Trigonal CAl4Br6O from first principles

CAl4Br6O was modelled from CB4Cl6O (R3m) by replacing B by Al, then replacing Cl by Br.

Method
rVV10: plane-wave DFT (our DFT code), gave the structure
HSE06+D3(BJ): hybrid DFT (VASP), relaxed for itself
SevenNet-0+D3(BJ): machine-learned potential, relaxed for itself

Computing times, on virtual CPUs of a shared AMD EPYC server
Method | k-points | One run
rVV10 (our DFT code) | 5×5×5 | 39 s on 1 CPU
mBEEF (VASP) | 5×5×5 | not given
r2SCAN+D3(BJ) (VASP) | 5×5×5 | not given
HSEsol (VASP) | 3×3×3 | not given
HSE06+D3(BJ) (VASP) | 3×3×3 | not given
SevenNet-0+D3(BJ) | n/a | under 1 s on 1 CPU
One run is the wall time to compute the 12-atom cell from scratch, at fixed geometry with those k-points, plus any analysis of its bands, orbitals and charges, which differs between methods. Semilocal runs correct the energies, forces and stresses of HSEsol (VASP) and HSE06+D3(BJ) (VASP) for a coarse k-mesh, and a single run's time leaves them out.

A machine-learned potential finds that this structure, once disturbed, distorts and gains at least 48 meV per atom. The formation energy's elemental references include the Br2 molecule and diamond-cubic C. HSE06+D3(BJ) (VASP): In tests on layered crystals, this functional made a layer's own lattice about 1% too small, and put the layers about 3% too close. The HSE06+D3(BJ) k-mesh is coarse, which can put its gap about 0.05 eV off.

Structure
The crystal is trigonal (R3m). Its primitive cell in POSCAR format:
CAl4Br6O
1.0
6.3985 3.6942 2.4939
-6.3985 3.6942 2.4939
0 -7.3884 2.4939
Al C O Br
4 1 1 6
Direct
0.0022 0.6553 0.6553
0.6553 0.6553 0.0022
0.7616 0.7616 0.7616
0.6553 0.0022 0.6553
0.4882 0.4882 0.4882
0.3357 0.3357 0.3357
0.9009 0.3544 0.3544
0.3832 0.8805 0.8805
0.8805 0.8805 0.3832
0.8805 0.3832 0.8805
0.3544 0.9009 0.3544
0.3544 0.3544 0.9009

Properties
Band gap (eV): rVV10 gives 2.03, HSE06+D3(BJ) gives 2.86
Formation energy (eV/atom): rVV10 gives −0.902, HSE06+D3(BJ) gives −0.813, SevenNet-0+D3(BJ) gives −0.759
Volume per atom (Å³): rVV10 gives 29.47, HSE06+D3(BJ) gives 28.45, SevenNet-0+D3(BJ) gives 28.60
Harmonic-mean electron mass (m_e): rVV10 gives 0.902

In rVV10 the gap is indirect; the valence edge is mainly Br p and Al p; the conduction edge is mainly Al p and C p. mBEEF in the program VASP disagrees on the harmonic-mean electron mass, giving 1.174 m_e.

Stability
At 0 K, rVV10 finds it unstable, with imaginary vibration at the zone centre (down to 82i cm⁻¹).